Relaxed structures: CdHgAsI

Films of CdHgAsI with (11-20) faces were cut to different thicknesses. Each has the bulk's composition, and bare surfaces. Indices refer to the conventional cell of the ordered crystal (R3m). The in-plane lattice was held at the bulk's, and all atoms relaxed.

The (11-20) surface of CdHgAsI (R3m), 4.6 Å film, relaxed in PBE (VASP):
8
Lattice="8.1789 -0.0019 0 -2.5762 7.5244 0 0 0 15.2956" pbc="T T F"
As -1.201 6.48 6.072
I 4.477 2.931 6.435
Hg 0.975 6.972 7.23
Cd -1.112 4.307 7.527
Cd 0.176 0.545 7.769
Hg 2.263 3.21 8.065
I 3.189 6.693 8.861
As 0.087 2.718 9.224

The (11-20) surface of CdHgAsI (R3m), 6.9 Å film, relaxed in PBE (VASP):
12
Lattice="8.1789 -0.0019 0 -2.5762 7.5244 0 0 0 17.5912" pbc="T T F"
As -1.586 6.417 6.215
Hg 3.007 0.376 6.432
I 4.545 2.69 6.473
Cd -0.593 4.216 7.127
As 0.309 2.419 8.796
Hg 2.52 3.712 8.796
I 3.052 6.505 8.796
Cd -2.058 6.986 8.796
Cd -0.593 4.216 10.464
I 4.545 2.69 11.119
Hg 3.007 0.376 11.159
As -1.586 6.417 11.376

The (11-20) surface of CdHgAsI (R3m), 9.2 Å film, relaxed in PBE (VASP):
16
Lattice="8.1789 -0.0019 0 -2.5762 7.5244 0 0 0 19.8868" pbc="T T F"
As -1.233 6.709 6.084
I 4.369 2.937 6.5
Hg 1.041 7.002 7.106
Cd -1.18 4.393 7.283
Hg 2.243 3.322 8.282
Cd 0.55 0.169 8.439
I 3.178 6.578 8.843
As -0.113 2.745 9.018
As -1.401 6.507 10.869
I 4.466 2.816 11.044
Cd -0.738 3.931 11.447
Hg 0.954 7.084 11.605
Cd 0.108 0.63 12.604
Hg 2.329 3.24 12.781
I 3.081 6.7 13.387
As 0.055 2.947 13.803
